Relaxed structures: TiZn

In TiZn, every Ti atom was replaced by Nb, Hf or Ta. Each began in the structure of TiZn, and the atoms and the lattice relaxed within its symmetry.

TiZn (P4/mmm), relaxed in optB88-vdW (VASP):
{"group": "P4/mmm", "cell": {"a": 2.849, "c": 3.79}, "sites": [["Ti", "1a", 0, 0, 0], ["Zn", "1d", 0.5, 0.5, 0.5]]}

TiZn (P4/mmm), relaxed in OFR2 (VASP):
{"group": "P4/mmm", "cell": {"a": 2.831, "c": 3.73}, "sites": [["Ti", "1a", 0, 0, 0], ["Zn", "1d", 0.5, 0.5, 0.5]]}

TiZn (P4/mmm), relaxed in r2SCAN+SOC (our DFT code):
{"group": "P4/mmm", "cell": {"a": 2.861, "c": 3.714}, "sites": [["Ti", "1a", 0, 0, 0], ["Zn", "1d", 0.5, 0.5, 0.5]]}

TiZn (P4/mmm), relaxed in WC (SIESTA):
{"group": "P4/mmm", "cell": {"a": 2.773, "c": 3.813}, "sites": [["Ti", "1a", 0, 0, 0], ["Zn", "1d", 0.5, 0.5, 0.5]]}

NbZn (P4/mmm), relaxed in r2SCAN (our DFT code):
{"group": "P4/mmm", "cell": {"a": 2.829, "c": 3.966}, "sites": [["Nb", "1a", 0, 0, 0], ["Zn", "1d", 0.5, 0.5, 0.5]]}

NbZn (P4/mmm), relaxed in optB88-vdW (VASP):
{"group": "P4/mmm", "cell": {"a": 2.837, "c": 3.999}, "sites": [["Nb", "1a", 0, 0, 0], ["Zn", "1d", 0.5, 0.5, 0.5]]}

NbZn (P4/mmm), relaxed in OFR2 (VASP):
{"group": "P4/mmm", "cell": {"a": 2.81, "c": 3.948}, "sites": [["Nb", "1a", 0, 0, 0], ["Zn", "1d", 0.5, 0.5, 0.5]]}

NbZn (P4/mmm), relaxed in r2SCAN+SOC (our DFT code):
{"group": "P4/mmm", "cell": {"a": 2.829, "c": 3.967}, "sites": [["Nb", "1a", 0, 0, 0], ["Zn", "1d", 0.5, 0.5, 0.5]]}

NbZn (P4/mmm), relaxed in HSE06 (our DFT code):
{"group": "P4/mmm", "cell": {"a": 2.831, "c": 3.989}, "sites": [["Nb", "1a", 0, 0, 0], ["Zn", "1d", 0.5, 0.5, 0.5]]}

NbZn (P4/mmm), relaxed in WC (SIESTA):
{"group": "P4/mmm", "cell": {"a": 2.801, "c": 3.919}, "sites": [["Nb", "1a", 0, 0, 0], ["Zn", "1d", 0.5, 0.5, 0.5]]}

HfZn (P4/mmm), relaxed in r2SCAN (our DFT code):
{"group": "P4/mmm", "cell": {"a": 3.277, "c": 3.283}, "sites": [["Hf", "1a", 0, 0, 0], ["Zn", "1d", 0.5, 0.5, 0.5]]}

HfZn (started in P4/mmm), relaxed in PBEsol (our DFT code):
{"group": "Pm-3m", "cell": {"a": 3.256}, "sites": [["Hf", "1a", 0, 0, 0], ["Zn", "1b", 0.5, 0.5, 0.5]]}

HfZn (P4/mmm), relaxed in optB88-vdW (VASP):
{"group": "P4/mmm", "cell": {"a": 3.285, "c": 3.3}, "sites": [["Hf", "1a", 0, 0, 0], ["Zn", "1d", 0.5, 0.5, 0.5]]}

HfZn (P4/mmm), relaxed in OFR2 (VASP):
{"group": "P4/mmm", "cell": {"a": 3.251, "c": 3.262}, "sites": [["Hf", "1a", 0, 0, 0], ["Zn", "1d", 0.5, 0.5, 0.5]]}

HfZn (P4/mmm), relaxed in r2SCAN+SOC (our DFT code):
{"group": "P4/mmm", "cell": {"a": 3.274, "c": 3.28}, "sites": [["Hf", "1a", 0, 0, 0], ["Zn", "1d", 0.5, 0.5, 0.5]]}

HfZn (P4/mmm), relaxed in HSE06 (our DFT code):
{"group": "P4/mmm", "cell": {"a": 3.302, "c": 3.301}, "sites": [["Hf", "1a", 0, 0, 0], ["Zn", "1d", 0.5, 0.5, 0.5]]}

TaZn (P4/mmm), relaxed in PBEsol (our DFT code):
{"group": "P4/mmm", "cell": {"a": 2.806, "c": 3.933}, "sites": [["Ta", "1a", 0, 0, 0], ["Zn", "1d", 0.5, 0.5, 0.5]]}

TaZn (P4/mmm), relaxed in optB88-vdW (VASP):
{"group": "P4/mmm", "cell": {"a": 2.834, "c": 4.004}, "sites": [["Ta", "1a", 0, 0, 0], ["Zn", "1d", 0.5, 0.5, 0.5]]}

TaZn (P4/mmm), relaxed in OFR2 (VASP):
{"group": "P4/mmm", "cell": {"a": 2.809, "c": 3.942}, "sites": [["Ta", "1a", 0, 0, 0], ["Zn", "1d", 0.5, 0.5, 0.5]]}

TaZn (P4/mmm), relaxed in r2SCAN+SOC (our DFT code):
{"group": "P4/mmm", "cell": {"a": 2.82, "c": 3.959}, "sites": [["Ta", "1a", 0, 0, 0], ["Zn", "1d", 0.5, 0.5, 0.5]]}

TaZn (P4/mmm), relaxed in HSE06 (our DFT code):
{"group": "P4/mmm", "cell": {"a": 2.833, "c": 3.983}, "sites": [["Ta", "1a", 0, 0, 0], ["Zn", "1d", 0.5, 0.5, 0.5]]}

TaZn (P4/mmm), relaxed in WC (SIESTA):
{"group": "P4/mmm", "cell": {"a": 2.796, "c": 3.927}, "sites": [["Ta", "1a", 0, 0, 0], ["Zn", "1d", 0.5, 0.5, 0.5]]}

HfZn (P4/mmm), held on the lattice of TiZn, relaxed in r2SCAN (our DFT code):
{"group": "P4/mmm", "cell": {"a": 2.86, "c": 3.718}, "sites": [["Hf", "1a", 0, 0, 0], ["Zn", "1d", 0.5, 0.5, 0.5]]}

HfZn (P4/mmm), held on the lattice of TiZn, relaxed in PBEsol (our DFT code):
{"group": "P4/mmm", "cell": {"a": 2.808, "c": 3.763}, "sites": [["Hf", "1a", 0, 0, 0], ["Zn", "1d", 0.5, 0.5, 0.5]]}

HfZn (P4/mmm), held on the lattice of TiZn, relaxed in optB88-vdW (VASP):
{"group": "P4/mmm", "cell": {"a": 2.849, "c": 3.79}, "sites": [["Hf", "1a", 0, 0, 0], ["Zn", "1d", 0.5, 0.5, 0.5]]}

HfZn (P4/mmm), held on the lattice of TiZn, relaxed in OFR2 (VASP):
{"group": "P4/mmm", "cell": {"a": 2.831, "c": 3.73}, "sites": [["Hf", "1a", 0, 0, 0], ["Zn", "1d", 0.5, 0.5, 0.5]]}

HfZn (P4/mmm), held on the lattice of TiZn, relaxed in r2SCAN+SOC (our DFT code):
{"group": "P4/mmm", "cell": {"a": 2.861, "c": 3.714}, "sites": [["Hf", "1a", 0, 0, 0], ["Zn", "1d", 0.5, 0.5, 0.5]]}

HfZn (P4/mmm), held on the lattice of TiZn, relaxed in HSE06 (our DFT code):
{"group": "P4/mmm", "cell": {"a": 2.859, "c": 3.776}, "sites": [["Hf", "1a", 0, 0, 0], ["Zn", "1d", 0.5, 0.5, 0.5]]}

HfZn (P4/mmm), held on the lattice of TiZn, relaxed in WC (SIESTA):
{"group": "P4/mmm", "cell": {"a": 2.775, "c": 3.807}, "sites": [["Hf", "1a", 0, 0, 0], ["Zn", "1d", 0.5, 0.5, 0.5]]}
